Relaxed structures: Sc4FeZn3

In Sc4FeZn3, every Sc atom was replaced by Y, Er or Lu. Each began in the structure of Sc4FeZn3, and the atoms and the lattice relaxed within its symmetry.

Sc4FeZn3 (P4/mmm), relaxed in r2SCAN (our DFT code):
{"group": "P4/mmm", "cell": {"a": 3.237, "c": 13.411}, "sites": [["Fe", "1c", 0.5, 0.5, 0], ["Sc", "2g", 0, 0, 0.1088], ["Sc", "2g", 0, 0, 0.3712], ["Zn", "1d", 0.5, 0.5, 0.5], ["Zn", "2h", 0.5, 0.5, 0.2406]]}

Sc4FeZn3 (P4/mmm), relaxed in MS1 (VASP):
{"group": "P4/mmm", "cell": {"a": 3.275, "c": 13.404}, "sites": [["Fe", "1c", 0.5, 0.5, 0], ["Sc", "2g", 0, 0, 0.1098], ["Sc", "2g", 0, 0, 0.3716], ["Zn", "1d", 0.5, 0.5, 0.5], ["Zn", "2h", 0.5, 0.5, 0.24]]}

Sc4FeZn3 (P4/mmm), relaxed in HSEsol (our DFT code):
{"group": "P4/mmm", "cell": {"a": 3.225, "c": 13.3}, "sites": [["Fe", "1c", 0.5, 0.5, 0], ["Sc", "2g", 0, 0, 0.1081], ["Sc", "2g", 0, 0, 0.3701], ["Zn", "1d", 0.5, 0.5, 0.5], ["Zn", "2h", 0.5, 0.5, 0.2391]]}

Sc4FeZn3 (P4/mmm), relaxed in HSE06 (our DFT code):
{"group": "P4/mmm", "cell": {"a": 3.264, "c": 13.436}, "sites": [["Fe", "1c", 0.5, 0.5, 0], ["Sc", "2g", 0, 0, 0.1083], ["Sc", "2g", 0, 0, 0.3707], ["Zn", "1d", 0.5, 0.5, 0.5], ["Zn", "2h", 0.5, 0.5, 0.2393]]}

Lu4FeZn3 (P4/mmm), relaxed in MS1 (VASP):
{"group": "P4/mmm", "cell": {"a": 3.348, "c": 14.027}, "sites": [["Fe", "1c", 0.5, 0.5, 0], ["Lu", "2g", 0, 0, 0.1105], ["Lu", "2g", 0, 0, 0.3708], ["Zn", "1d", 0.5, 0.5, 0.5], ["Zn", "2h", 0.5, 0.5, 0.2428]]}

Lu4FeZn3 (P4/mmm), relaxed in HSEsol (our DFT code):
{"group": "P4/mmm", "cell": {"a": 3.363, "c": 13.932}, "sites": [["Fe", "1c", 0.5, 0.5, 0], ["Lu", "2g", 0, 0, 0.1096], ["Lu", "2g", 0, 0, 0.3698], ["Zn", "1d", 0.5, 0.5, 0.5], ["Zn", "2h", 0.5, 0.5, 0.2396]]}

Lu4FeZn3 (P4/mmm), relaxed in HSE06 (our DFT code):
{"group": "P4/mmm", "cell": {"a": 3.415, "c": 14.061}, "sites": [["Fe", "1c", 0.5, 0.5, 0], ["Lu", "2g", 0, 0, 0.1099], ["Lu", "2g", 0, 0, 0.3704], ["Zn", "1d", 0.5, 0.5, 0.5], ["Zn", "2h", 0.5, 0.5, 0.2398]]}

Lu4FeZn3 (P4/mmm), held on the lattice of Sc4FeZn3, relaxed in PBEsol (our DFT code):
{"group": "P4/mmm", "cell": {"a": 3.2, "c": 13.342}, "sites": [["Fe", "1c", 0.5, 0.5, 0], ["Lu", "2g", 0, 0, 0.1119], ["Lu", "2g", 0, 0, 0.3714], ["Zn", "1d", 0.5, 0.5, 0.5], ["Zn", "2h", 0.5, 0.5, 0.2432]]}

Lu4FeZn3 (P4/mmm), held on the lattice of Sc4FeZn3, relaxed in r2SCAN (our DFT code):
{"group": "P4/mmm", "cell": {"a": 3.237, "c": 13.41}, "sites": [["Fe", "1c", 0.5, 0.5, 0], ["Lu", "2g", 0, 0, 0.112], ["Lu", "2g", 0, 0, 0.3712], ["Zn", "1d", 0.5, 0.5, 0.5], ["Zn", "2h", 0.5, 0.5, 0.2422]]}

Lu4FeZn3 (P4/mmm), held on the lattice of Sc4FeZn3, relaxed in HSEsol (our DFT code):
{"group": "P4/mmm", "cell": {"a": 3.225, "c": 13.3}, "sites": [["Fe", "1c", 0.5, 0.5, 0], ["Lu", "2g", 0, 0, 0.1115], ["Lu", "2g", 0, 0, 0.3703], ["Zn", "1d", 0.5, 0.5, 0.5], ["Zn", "2h", 0.5, 0.5, 0.2408]]}

Lu4FeZn3 (P4/mmm), held on the lattice of Sc4FeZn3, relaxed in HSE06 (our DFT code):
{"group": "P4/mmm", "cell": {"a": 3.264, "c": 13.44}, "sites": [["Fe", "1c", 0.5, 0.5, 0], ["Lu", "2g", 0, 0, 0.1116], ["Lu", "2g", 0, 0, 0.3705], ["Zn", "1d", 0.5, 0.5, 0.5], ["Zn", "2h", 0.5, 0.5, 0.2408]]}
